Relaxed structures: Ti5CrN6

In Ti5CrN6, one Ti atom in 15 (site 3 of 3) was replaced by Hf or W. All runs used one cell of 36 atoms, in which the atoms and the lattice relaxed.

Hf substituting for Ti (site 3 of 3) in Ti5CrN6 (C2/m), 1 in 15, spin-polarized, not the ground state, relaxed in PBEsol:
36
Lattice="0.8466 -4.4631 4.8449 0.8466 4.4631 4.8449 -6.8838 0 4.8436" pbc="T T T"
Cr 0.001 -0.005 0.034
Ti -0.905 -1.431 2.443
Ti -0.856 1.461 2.428
N -2.573 -1.483 3.644
N -0.035 -0.005 3.646
N -2.574 1.472 3.636
Cr -1.73 -0.013 4.844
Ti 0.809 1.49 4.799
Ti -1.73 2.961 4.844
Ti 0.818 -1.478 4.88
Ti -4.269 1.49 4.89
N -0.888 -1.483 6.045
N -6.057 -1.447 6.025
N -3.426 -0.005 6.042
N -0.886 1.472 6.052
Ti -2.556 -1.431 7.246
Ti -0.047 -0.025 7.26
Ti -5.172 0.05 7.266
Ti -2.605 1.461 7.261
Ti -5.172 2.946 7.266
Ti -2.566 4.438 7.274
N 0.842 -1.458 8.485
N -4.287 -1.447 8.507
N -1.759 0.003 8.501
N -4.302 1.475 8.5
N 0.802 1.471 8.497
N -4.321 4.431 8.516
Cr -3.461 -0.005 9.655
Ti -0.884 1.484 9.689
Ti -3.432 2.985 9.654
N -5.196 -2.988 10.878
N -2.609 -1.458 10.894
N -5.177 -0.032 10.862
N -0.009 0.003 10.878
N -2.569 1.471 10.881
Hf -4.326 1.478 12.111

W substituting for Ti (site 3 of 3) in Ti5CrN6 (C2/m), 1 in 15, spin-polarized, not the ground state, relaxed in PBEsol:
36
Lattice="0.8415 -4.4422 4.8362 0.8415 4.4422 4.8362 -6.8518 0 4.8366" pbc="T T T"
Cr -0.046 -0.006 0.044
N -1.709 -0.004 1.214
Ti -0.864 -1.454 2.415
Ti -0.864 1.452 2.409
N -2.567 -1.457 3.63
N -0.033 -0.002 3.64
N -2.57 1.467 3.635
N -5.175 -0.015 3.684
Cr -1.723 0.003 4.836
Ti -4.291 1.483 4.845
N -0.879 -1.457 6.043
N -6.023 -1.445 6.026
N -3.413 -0.002 6.033
N -6.01 1.466 6.04
N -0.876 1.467 6.037
Ti -2.582 -1.454 7.258
Ti -5.149 0.013 7.255
Ti 0.002 0.01 7.26
Ti -2.582 1.452 7.264
N 0.843 -1.466 8.471
N -4.274 -1.445 8.483
N -1.737 -0.004 8.459
N -4.288 1.466 8.469
N 0.825 1.455 8.496
Cr -3.399 -0.006 9.628
Ti -6.007 -1.505 9.654
Ti -0.881 -1.477 9.673
Ti -6.007 1.483 9.664
Ti -0.881 1.475 9.673
Ti -3.449 2.937 9.692
N -5.123 -0.015 10.826
N -2.588 1.455 10.849
N -2.606 -1.466 10.875
Ti -4.307 -1.435 12.091
Ti -1.764 0.01 12.085
W -4.307 1.461 12.091
